Relaxed structures: TaS2

In a sheet of TaS2, every Ta atom was replaced by Zr, Nb or Pt. Each began in the structure of TaS2, and the atoms and the in-plane lattice relaxed within its symmetry.

A sheet of ZrS2, held on the lattice of TaS2, relaxed in PBEsol (GPAW):
3
Lattice="3.3302 0 0 -1.6651 2.8841 0 0 0 16.0958" pbc="T T F"
S 0 1.923 6.456
Zr 0 0 8.048
S 1.665 0.961 9.64
